Relaxed structures: InGa5ScSb7

In InGa5ScSb7, every Sb atom was replaced by N or P. Each began in the structure of InGa5ScSb7, and the atoms and the lattice relaxed within its symmetry.

InGa5ScSb7 (R3m), relaxed in SG4 (VASP):
{"group": "R3m", "cell": {"a": 4.376, "c": 76.304}, "sites": [["Ga", "3a", 0, 0, 0.1463], ["Ga", "3a", 0, 0, 0.2837], ["Ga", "3a", 0, 0, 0.5712], ["Ga", "3a", 0, 0, 0.8587], ["Ga", "3a", 0, 0, 0.996], ["In", "3a", 0, 0, 0.4309], ["Sb", "3a", 0, 0, 0.1117], ["Sb", "3a", 0, 0, 0.249], ["Sb", "3a", 0, 0, 0.3943], ["Sb", "3a", 0, 0, 0.5365], ["Sb", "3a", 0, 0, 0.6743], ["Sb", "3a", 0, 0, 0.824], ["Sb", "3a", 0, 0, 0.9614], ["Sc", "3a", 0, 0, 0.712]]}

InGa5ScSb7 (R3m), relaxed in revPBE0+SOC (our DFT code):
{"group": "R3m", "cell": {"a": 4.428, "c": 77.125}, "sites": [["Ga", "3a", 0, 0, 0.0038], ["Ga", "3a", 0, 0, 0.1414], ["Ga", "3a", 0, 0, 0.4288], ["Ga", "3a", 0, 0, 0.7162], ["Ga", "3a", 0, 0, 0.854], ["In", "3a", 0, 0, 0.5691], ["Sb", "3a", 0, 0, 0.0385], ["Sb", "3a", 0, 0, 0.1762], ["Sb", "3a", 0, 0, 0.3255], ["Sb", "3a", 0, 0, 0.4636], ["Sb", "3a", 0, 0, 0.6057], ["Sb", "3a", 0, 0, 0.751], ["Sb", "3a", 0, 0, 0.8886], ["Sc", "3a", 0, 0, 0.2876]]}

InGa5ScN7 (R3m), relaxed in PBEsol (our DFT code):
{"group": "R3m", "cell": {"a": 3.262, "c": 56.202}, "sites": [["Ga", "3a", 0, 0, 0.0038], ["Ga", "3a", 0, 0, 0.1409], ["Ga", "3a", 0, 0, 0.4285], ["Ga", "3a", 0, 0, 0.7161], ["Ga", "3a", 0, 0, 0.8532], ["In", "3a", 0, 0, 0.5699], ["N", "3a", 0, 0, 0.0385], ["N", "3a", 0, 0, 0.1756], ["N", "3a", 0, 0, 0.3258], ["N", "3a", 0, 0, 0.4632], ["N", "3a", 0, 0, 0.6081], ["N", "3a", 0, 0, 0.7508], ["N", "3a", 0, 0, 0.8875], ["Sc", "3a", 0, 0, 0.2883]]}

InGa5ScN7 (R3m), relaxed in HSE06 (our DFT code):
{"group": "R3m", "cell": {"a": 3.265, "c": 56.226}, "sites": [["Ga", "3a", 0, 0, 0.1467], ["Ga", "3a", 0, 0, 0.2838], ["Ga", "3a", 0, 0, 0.5714], ["Ga", "3a", 0, 0, 0.8591], ["Ga", "3a", 0, 0, 0.9961], ["In", "3a", 0, 0, 0.4303], ["N", "3a", 0, 0, 0.1125], ["N", "3a", 0, 0, 0.2492], ["N", "3a", 0, 0, 0.3921], ["N", "3a", 0, 0, 0.5368], ["N", "3a", 0, 0, 0.6742], ["N", "3a", 0, 0, 0.8244], ["N", "3a", 0, 0, 0.9615], ["Sc", "3a", 0, 0, 0.7118]]}

InGa5ScP7 (R3m), relaxed in PBEsol (our DFT code):
{"group": "R3m", "cell": {"a": 3.916, "c": 68.174}, "sites": [["Ga", "3a", 0, 0, 0.1466], ["Ga", "3a", 0, 0, 0.2836], ["Ga", "3a", 0, 0, 0.5712], ["Ga", "3a", 0, 0, 0.8589], ["Ga", "3a", 0, 0, 0.9959], ["In", "3a", 0, 0, 0.4309], ["P", "3a", 0, 0, 0.1121], ["P", "3a", 0, 0, 0.2489], ["P", "3a", 0, 0, 0.3939], ["P", "3a", 0, 0, 0.5366], ["P", "3a", 0, 0, 0.674], ["P", "3a", 0, 0, 0.8242], ["P", "3a", 0, 0, 0.9612], ["Sc", "3a", 0, 0, 0.7119]]}

InGa5ScP7 (R3m), relaxed in SG4 (VASP):
{"group": "R3m", "cell": {"a": 3.905, "c": 68.065}, "sites": [["Ga", "3a", 0, 0, 0.0043], ["Ga", "3a", 0, 0, 0.1411], ["Ga", "3a", 0, 0, 0.4288], ["Ga", "3a", 0, 0, 0.7165], ["Ga", "3a", 0, 0, 0.8533], ["In", "3a", 0, 0, 0.569], ["P", "3a", 0, 0, 0.0389], ["P", "3a", 0, 0, 0.1757], ["P", "3a", 0, 0, 0.3262], ["P", "3a", 0, 0, 0.4634], ["P", "3a", 0, 0, 0.606], ["P", "3a", 0, 0, 0.7511], ["P", "3a", 0, 0, 0.8877], ["Sc", "3a", 0, 0, 0.2882]]}

InGa5ScP7 (R3m), relaxed in HSE06 (our DFT code):
{"group": "R3m", "cell": {"a": 3.94, "c": 68.475}, "sites": [["Ga", "3a", 0, 0, 0.0041], ["Ga", "3a", 0, 0, 0.1412], ["Ga", "3a", 0, 0, 0.4288], ["Ga", "3a", 0, 0, 0.7164], ["Ga", "3a", 0, 0, 0.8535], ["In", "3a", 0, 0, 0.569], ["P", "3a", 0, 0, 0.0387], ["P", "3a", 0, 0, 0.1758], ["P", "3a", 0, 0, 0.326], ["P", "3a", 0, 0, 0.4634], ["P", "3a", 0, 0, 0.606], ["P", "3a", 0, 0, 0.7511], ["P", "3a", 0, 0, 0.888], ["Sc", "3a", 0, 0, 0.288]]}

InGa5ScP7 (R3m), relaxed in revPBE0+SOC (our DFT code):
{"group": "R3m", "cell": {"a": 3.954, "c": 68.727}, "sites": [["Ga", "3a", 0, 0, 0.0041], ["Ga", "3a", 0, 0, 0.1412], ["Ga", "3a", 0, 0, 0.4288], ["Ga", "3a", 0, 0, 0.7164], ["Ga", "3a", 0, 0, 0.8535], ["In", "3a", 0, 0, 0.569], ["P", "3a", 0, 0, 0.0387], ["P", "3a", 0, 0, 0.1758], ["P", "3a", 0, 0, 0.326], ["P", "3a", 0, 0, 0.4634], ["P", "3a", 0, 0, 0.606], ["P", "3a", 0, 0, 0.7511], ["P", "3a", 0, 0, 0.888], ["Sc", "3a", 0, 0, 0.2879]]}
